Relaxed structures: La2Pd2Sn

The outermost plane of La on both faces of a (100) film of La2Pd2Sn was replaced by Y, Sm or Lu. The film has 15 atoms in its cell. They relaxed, at the in-plane lattice that an earlier step gave it.

A (100) film of La2Pd2Sn, about 12 Å thick (on the ordered crystal's own axes), relaxed in PBEsol:
15
Lattice="7.8059 0 0 0 3.9065 0 0 0 23.587" pbc="T T F"
La 6.451 0 6.695
Pd 1.105 1.953 7.056
Sn 3.937 1.953 7.959
Pd 6.769 1.953 8.79
La 1.407 0 9.218
La 5.318 0 10.487
Pd 2.947 1.953 10.747
Sn 0 1.953 11.793
Pd 4.859 1.953 12.84
La 2.488 0 13.1
La 6.399 0 14.369
Pd 1.037 1.953 14.797
Sn 3.869 1.953 15.628
Pd 6.701 1.953 16.531
La 1.355 0 16.892

A (100) film of La2Pd2Sn, about 12 Å thick (on the ordered crystal's own axes), relaxed in r2SCAN:
15
Lattice="7.8059 0 0 0 3.9065 0 0 0 23.587" pbc="T T F"
La 6.422 0 6.543
Pd 1.098 1.953 6.915
Sn 3.924 1.953 7.862
Pd 6.75 1.953 8.665
La 1.39 0 9.148
La 5.316 0 10.44
Pd 2.937 1.953 10.734
Sn 0 1.953 11.793
Pd 4.869 1.953 12.853
La 2.49 0 13.147
La 6.416 0 14.439
Pd 1.056 1.953 14.922
Sn 3.882 1.953 15.725
Pd 6.708 1.953 16.672
La 1.384 0 17.044

A (100) film of La2Pd2Sn, about 12 Å thick (on the ordered crystal's own axes), with Y for the outermost La, relaxed in PBEsol:
15
Lattice="7.8059 0 0 0 3.9065 0 0 0 23.1956" pbc="T T F"
Y 6.451 0 6.717
Pd 1.018 1.953 6.849
Sn 3.982 1.953 7.727
Pd 6.795 1.953 8.691
La 1.445 0 8.987
La 5.324 0 10.315
Pd 2.955 1.953 10.537
Sn 0 1.953 11.598
Pd 4.851 1.953 12.659
La 2.482 0 12.881
La 6.361 0 14.209
Pd 1.011 1.953 14.504
Sn 3.823 1.953 15.468
Pd 6.787 1.953 16.347
Y 1.355 0 16.478

A (100) film of La2Pd2Sn, about 12 Å thick (on the ordered crystal's own axes), with Y for the outermost La, relaxed in r2SCAN:
15
Lattice="7.8059 0 0 0 3.9065 0 0 0 23.1956" pbc="T T F"
Y 6.431 0 6.583
Pd 0.986 1.953 6.693
Sn 3.981 1.953 7.614
Pd 6.789 1.953 8.597
La 1.441 0 8.911
La 5.324 0 10.269
Pd 2.941 1.953 10.529
Sn 0 1.953 11.598
Pd 4.865 1.953 12.667
La 2.482 0 12.927
La 6.365 0 14.284
Pd 1.017 1.953 14.599
Sn 3.825 1.953 15.581
Pd 6.82 1.953 16.503
Y 1.375 0 16.613

A (100) film of La2Pd2Sn, about 12 Å thick (on the ordered crystal's own axes), with Sm for the outermost La, spin-polarized, relaxed in PBEsol:
15
Lattice="7.8059 0 0 0 3.9065 0 0 0 23.1956" pbc="T T F"
Sm 6.414 0 6.49
Pd 1.152 1.953 6.937
Sn 3.925 1.953 7.765
Pd 6.776 1.953 8.639
La 1.401 0 9.02
La 5.307 0 10.259
Pd 2.942 1.953 10.559
Sn 0 1.953 11.598
Pd 4.864 1.953 12.637
La 2.499 0 12.936
La 6.405 0 14.176
Pd 1.03 1.953 14.557
Sn 3.881 1.953 15.431
Pd 6.654 1.953 16.259
Sm 1.392 0 16.706

A (100) film of La2Pd2Sn, about 12 Å thick (on the ordered crystal's own axes), with Lu for the outermost La, relaxed in PBEsol:
15
Lattice="7.8059 0 0 0 3.9065 0 0 0 23.1956" pbc="T T F"
Lu 6.517 0 6.775
Pd 0.987 1.953 6.83
Sn 3.994 1.953 7.725
Pd 6.791 1.953 8.687
La 1.461 0 8.988
La 5.327 0 10.313
Pd 2.949 1.953 10.545
Sn 0 1.953 11.598
Pd 4.857 1.953 12.65
La 2.479 0 12.882
La 6.345 0 14.208
Pd 1.015 1.953 14.509
Sn 3.811 1.953 15.471
Lu 1.289 0 16.421
Pd 6.819 1.953 16.366

A (100) film of La2Pd2Sn, about 12 Å thick (on the ordered crystal's own axes), with Lu for the outermost La, relaxed in r2SCAN:
15
Lattice="7.8059 0 0 0 3.9065 0 0 0 23.1956" pbc="T T F"
Lu 6.478 0 6.658
Pd 0.922 1.953 6.66
Sn 4.003 1.953 7.612
Pd 6.789 1.953 8.604
La 1.462 0 8.903
La 5.33 0 10.273
Pd 2.937 1.953 10.532
Sn 0 1.953 11.598
Pd 4.869 1.953 12.664
La 2.476 0 12.923
La 6.344 0 14.293
Pd 1.017 1.953 14.592
Sn 3.803 1.953 15.584
Lu 1.328 0 16.538
Pd 6.884 1.953 16.536
